Relaxed structures: InAl2As3

In InAl2As3, every As atom was replaced by P or Sb. Each began in the structure of InAl2As3, and the atoms and the lattice relaxed within its symmetry.

InAl2As3 (I-4m2), relaxed in PBEsol (VASP):
{"group": "I-4m2", "cell": {"a": 4.113, "c": 17.419}, "sites": [["Al", "4e", 0, 0, 0.3296], ["As", "2d", 0, 0.5, 0.75], ["As", "4f", 0, 0.5, 0.0922], ["In", "2a", 0, 0, 0]]}

InAl2As3 (I-4m2), relaxed in SCAN (VASP):
{"group": "I-4m2", "cell": {"a": 4.102, "c": 17.442}, "sites": [["Al", "4e", 0, 0, 0.3296], ["As", "2d", 0, 0.5, 0.75], ["As", "4f", 0, 0.5, 0.0923], ["In", "2a", 0, 0, 0]]}

InAl2P3 (I-4m2), relaxed in PBEsol (VASP):
{"group": "I-4m2", "cell": {"a": 3.963, "c": 16.792}, "sites": [["Al", "4e", 0, 0, 0.3293], ["In", "2a", 0, 0, 0], ["P", "2d", 0, 0.5, 0.75], ["P", "4f", 0, 0.5, 0.0926]]}

InAl2P3 (I-4m2), relaxed in SCAN (VASP):
{"group": "I-4m2", "cell": {"a": 3.96, "c": 16.808}, "sites": [["Al", "4e", 0, 0, 0.3293], ["In", "2a", 0, 0, 0], ["P", "2d", 0, 0.5, 0.75], ["P", "4f", 0, 0.5, 0.0928]]}

InAl2Sb3 (I-4m2), relaxed in PBEsol (VASP):
{"group": "I-4m2", "cell": {"a": 4.446, "c": 18.814}, "sites": [["Al", "4e", 0, 0, 0.3304], ["In", "2a", 0, 0, 0], ["Sb", "2d", 0, 0.5, 0.75], ["Sb", "4f", 0, 0.5, 0.0902]]}

InAl2Sb3 (I-4m2), relaxed in SCAN (VASP):
{"group": "I-4m2", "cell": {"a": 4.445, "c": 18.829}, "sites": [["Al", "4e", 0, 0, 0.3305], ["In", "2a", 0, 0, 0], ["Sb", "2d", 0, 0.5, 0.75], ["Sb", "4f", 0, 0.5, 0.0901]]}

InAl2P3 (I-4m2), held on the lattice of InAl2As3, relaxed in PBEsol (VASP):
{"group": "I-4m2", "cell": {"a": 4.113, "c": 17.419}, "sites": [["Al", "4e", 0, 0, 0.3295], ["In", "2a", 0, 0, 0], ["P", "2d", 0, 0.5, 0.75], ["P", "4f", 0, 0.5, 0.0923]]}

InAl2P3 (I-4m2), held on the lattice of InAl2As3, relaxed in SCAN (VASP):
{"group": "I-4m2", "cell": {"a": 4.102, "c": 17.442}, "sites": [["Al", "4e", 0, 0, 0.3294], ["In", "2a", 0, 0, 0], ["P", "2d", 0, 0.5, 0.75], ["P", "4f", 0, 0.5, 0.0926]]}
